Relaxed structures: InNiGe

Films of InNiGe with (110) faces were cut to different thicknesses. Each has the bulk's composition, and bare surfaces. Indices refer to the conventional cell of the ordered crystal (F-43m). The in-plane lattice was held at the bulk's, and all atoms relaxed.

The (110) surface of InNiGe (F-43m), 4.2 Å film, relaxed in r2SCAN:
6
Lattice="5.9283 0 0 0 4.1919 0 0 0 15.0885" pbc="T T F"
In 4.47 0 6.256
Ni 2.875 2.096 6.623
Ge 1.548 0 6.754
Ge 4.512 2.096 8.335
Ni 5.839 0 8.465
In 1.506 2.096 8.832

The (110) surface of InNiGe (F-43m), 4.2 Å film, relaxed in PBEsol:
6
Lattice="5.9071 0 0 0 4.1769 0 0 0 15.0885" pbc="T T F"
In 4.446 0 6.253
Ni 2.861 2.088 6.633
Ge 1.554 0 6.756
Ge 4.507 2.088 8.332
Ni 5.814 0 8.456
In 1.493 2.088 8.835

The (110) surface of InNiGe (F-43m), 6.3 Å film, relaxed in r2SCAN:
9
Lattice="5.9283 0 0 0 4.1919 0 0 0 17.177" pbc="T T F"
In 4.526 0 6.328
Ge 1.575 0 6.583
Ni 2.922 2.096 6.603
Ni 5.85 0 8.588
In 1.37 2.096 8.588
Ge 4.378 2.096 8.588
Ge 1.575 0 10.593
Ni 2.922 2.096 10.574
In 4.526 0 10.849

The (110) surface of InNiGe (F-43m), 6.3 Å film, relaxed in PBEsol:
9
Lattice="5.9071 0 0 0 4.1769 0 0 0 17.177" pbc="T T F"
In 4.511 0 6.331
Ge 1.578 0 6.586
Ni 2.912 2.088 6.605
Ni 5.82 0 8.588
In 1.362 2.088 8.588
Ge 4.353 2.088 8.588
Ge 1.578 0 10.591
Ni 2.912 2.088 10.572
In 4.511 0 10.845

The (110) surface of InNiGe (F-43m), 8.4 Å film, relaxed in r2SCAN:
12
Lattice="5.9283 0 0 0 4.1919 0 0 0 19.2655" pbc="T T F"
In 4.545 0 6.23
Ge 1.546 0 6.602
Ni 2.916 2.096 6.586
Ni 5.878 0 8.521
Ge 4.427 2.096 8.462
In 1.436 2.096 8.658
In 4.401 0 10.608
Ni 2.914 2.096 10.745
Ge 1.463 0 10.803
Ni 5.88 0 12.68
Ge 4.51 2.096 12.663
In 1.581 2.096 13.036

The (110) surface of InNiGe (F-43m), 8.4 Å film, relaxed in PBEsol:
12
Lattice="5.9071 0 0 0 4.1769 0 0 0 19.2655" pbc="T T F"
In 4.52 0 6.244
Ge 1.554 0 6.618
Ni 2.898 2.088 6.594
Ni 5.861 0 8.512
Ge 4.408 2.088 8.472
In 1.435 2.088 8.672
In 4.388 0 10.593
Ge 1.454 0 10.793
Ni 2.907 2.088 10.753
Ge 4.507 2.088 12.647
Ni 5.852 0 12.671
In 1.566 2.088 13.022

The (110) surface of InNiGe (F-43m), 10.4 Å film, relaxed in r2SCAN:
15
Lattice="5.9283 0 0 0 4.1919 0 0 0 21.3539" pbc="T T F"
In 4.584 0 6.329
Ge 1.58 0 6.58
Ni 2.951 2.096 6.6
Ge 4.434 2.096 8.524
Ni 5.88 0 8.638
In 1.414 2.096 8.587
Ge 1.456 0 10.677
In 4.349 0 10.677
Ni 2.902 2.096 10.677
Ni 5.88 0 12.716
In 1.414 2.096 12.767
Ge 4.434 2.096 12.83
Ge 1.58 0 14.774
Ni 2.951 2.096 14.754
In 4.584 0 15.025

The (110) surface of InNiGe (F-43m), 10.4 Å film, relaxed in PBEsol:
15
Lattice="5.9071 0 0 0 4.1769 0 0 0 21.3539" pbc="T T F"
In 4.547 0 6.332
Ge 1.573 0 6.596
Ni 2.926 2.088 6.6
Ge 4.414 2.088 8.526
Ni 5.86 0 8.609
In 1.414 2.088 8.605
Ge 1.456 0 10.677
In 4.368 0 10.677
Ni 2.916 2.088 10.677
Ni 5.86 0 12.745
In 1.414 2.088 12.749
Ge 4.414 2.088 12.828
Ge 1.573 0 14.758
Ni 2.926 2.088 14.754
In 4.547 0 15.022
